Relaxed structures: WMnCo2P2

Biaxial strain was applied to WMnCo2P2 in the (100) plane. Positive strain is tensile. Indices refer to the conventional cell of the ordered crystal (Pmn21). The atoms and the rest of the lattice relaxed, so that the only stress is the imposed one.

WMnCo2P2 (Pmn21), +1% biaxial strain in the (100) plane, spin-polarized, relaxed in PBEsol (VASP):
{"group": "Pmn2_1", "cell": {"a": 3.498, "b": 5.857, "c": 6.731}, "sites": [["Co", "2a", 0, 0.1043, 0.4374], ["Co", "2a", 0, 0.6095, 0.0635], ["Mn", "2a", 0, 0.2196, 0.8312], ["P", "2a", 0, 0.4857, 0.3751], ["P", "2a", 0, 0.9764, 0.1258], ["W", "2a", 0, 0.7238, 0.667]]}

WMnCo2P2 (Pmn21), +2% biaxial strain in the (100) plane, spin-polarized, relaxed in PBEsol (VASP):
{"group": "Pmn2_1", "cell": {"a": 3.459, "b": 5.915, "c": 6.798}, "sites": [["Co", "2a", 0, 0.1029, 0.4371], ["Co", "2a", 0, 0.6113, 0.0641], ["Mn", "2a", 0, 0.2207, 0.8315], ["P", "2a", 0, 0.4846, 0.3747], ["P", "2a", 0, 0.9764, 0.1268], ["W", "2a", 0, 0.7226, 0.6659]]}

WMnCo2P2 (Pmn21), +3% biaxial strain in the (100) plane, spin-polarized, relaxed in PBEsol (VASP):
{"group": "Pmn2_1", "cell": {"a": 3.421, "b": 5.973, "c": 6.864}, "sites": [["Co", "2a", 0, 0.1007, 0.4365], ["Co", "2a", 0, 0.6135, 0.0646], ["Mn", "2a", 0, 0.2221, 0.8319], ["P", "2a", 0, 0.4832, 0.3743], ["P", "2a", 0, 0.9768, 0.1277], ["W", "2a", 0, 0.7208, 0.6649]]}

WMnCo2P2 (Pmn21), +3% biaxial strain in the (100) plane, other dimensions held, spin-polarized, relaxed in PBEsol (VASP):
{"group": "Pmn2_1", "cell": {"a": 3.54, "b": 5.973, "c": 6.864}, "sites": [["Co", "2a", 0, 0.1028, 0.4368], ["Co", "2a", 0, 0.6122, 0.065], ["Mn", "2a", 0, 0.2219, 0.8308], ["P", "2a", 0, 0.4819, 0.376], ["P", "2a", 0, 0.9786, 0.1255], ["W", "2a", 0, 0.7216, 0.666]]}
